Crystal record: SrFe2Al2O7 (C2/c)

The starting structure is that of CaAl4O7 (C2/c), with the Al on one of its sites replaced by Fe, and Ca replaced by Sr.

Method
VASP relaxed the atoms and the lattice in PBE+U, with PBE PAW potentials (O, Al, Fe_pv, Sr_sv), a 520 eV cutoff, Gaussian smearing of 0.05 eV, U = 5.3 eV on Fe d and 3×3×4 k-points along the computed cell's own vectors. r2SCAN was run once at that geometry, with no U, from the same starting spins. The spins are collinear and spin–orbit coupling is left out, so no moment has an orbital part. An atom's moment is the part within a sphere round it, so the atoms' moments needn't add up to the cell's. In a test, such moments on V to Ni lay typically 0.2 to 0.4 μB from measured ordered moments. In a test, a search of spin orders like the one below ended with antiparallel spins for three in four known antiferromagnets, and with parallel ones for seven in eight ferromagnets.

Computing times, on virtual CPUs of a shared Intel Xeon server
Method | k-points | Work | Runs | Total CPU time
PBE+U (VASP) | 3×3×4 | 1 cell of 24 atoms, relaxed | 9 | 4.2 h
r2SCAN (VASP) | 3×3×4 | 1 cell of 24 atoms, fixed geometry | 1 | 75 min
A total includes any relaxation, mostly from another method's geometry, and further runs for band edges, spin states, other properties or references, whose cells and meshes can differ.

The PBE+U formation energy is against the pure elements, each relaxed by the same method but with no U on Fe. It includes the fitted corrections of Wang et al. (2021) that the Materials Project uses: −0.687 eV for each O and −2.256 eV for each Fe. In a test on known compounds, such values lay typically 0.05 eV per atom from measured enthalpies, and over 0.18 in one case of ten. It doesn't show whether the crystal is stable against other compounds.

Structure
The crystal is monoclinic (C2/c). Its 24-atom cell in extended XYZ format, in Å:
24
Lattice="6.8101 -4.6977 -0.0086 6.8101 4.6978 -0.0086 -1.6461 0 5.433" pbc="T T T"
O 9.343 0.567 0.514
O 3.454 0.567 2.185
O 2.631 -0.567 4.902
O 8.52 -0.567 3.23
O 7.354 2.365 3.587
O 3.797 2.365 4.546
O 4.62 -2.365 1.829
O 8.177 -2.365 0.87
O 1.522 -0.352 0.237
O 11.275 -0.352 2.462
O 6.399 0.327 1.35
O 5.576 -0.327 4.066
O 0.699 0.352 2.954
O 10.452 0.352 5.179
Al 0.94 -0.779 4.316
Al 10.211 -0.779 3.816
Al 11.034 0.779 1.1
Al 1.763 0.779 1.6
Fe 7.226 0.586 4.069
Fe 3.925 0.586 4.064
Fe 4.748 -0.586 1.347
Fe 8.049 -0.586 1.352
Sr 5.576 -2.987 4.066
Sr 6.399 2.987 1.35

Spin moments in μB, in the same order of atoms:
PBE+U: 0.01 −0.01 0.01 −0.01 0.14 −0.14 0.14 −0.14 −0.01 0.01 0.00 0.00 0.01 −0.01 0.00 0.00 0.00 0.00 4.22 −4.22 4.22 −4.22 0.00 0.00
r2SCAN: 0.01 −0.01 0.01 −0.01 0.18 −0.18 0.18 −0.18 −0.01 0.01 0.00 0.00 0.01 −0.01 0.01 −0.01 0.01 −0.01 3.99 −3.99 3.99 −3.99 0.00 0.00

Results
Property | Method and value
Net spin moment of the 24-atom cell | PBE+U gives 0.00 μB, r2SCAN gives 0.00 μB
Formation energy | PBE+U gives −2.703 eV/atom
Volume | PBE+U gives 14.48 Å³ per atom

In PBE+U the state given has antiparallel spins that cancel, and a gap at the computed k-points. Its spins started with sizes of 5 μB on Fe. The crystal was first relaxed from a start with parallel spins, and two other patterns of signs were then tried at that geometry. The lower lay 76 meV per atom of Fe below the first state, so it was relaxed in its turn and is the one given. The first had parallel spins, with a net moment of 20.00 μB for this cell. An order that wasn't tried may lie lower. The relaxation kept the symmetry of the atoms and their starting spins. Any distortions of under 0.02 Å were then averaged out.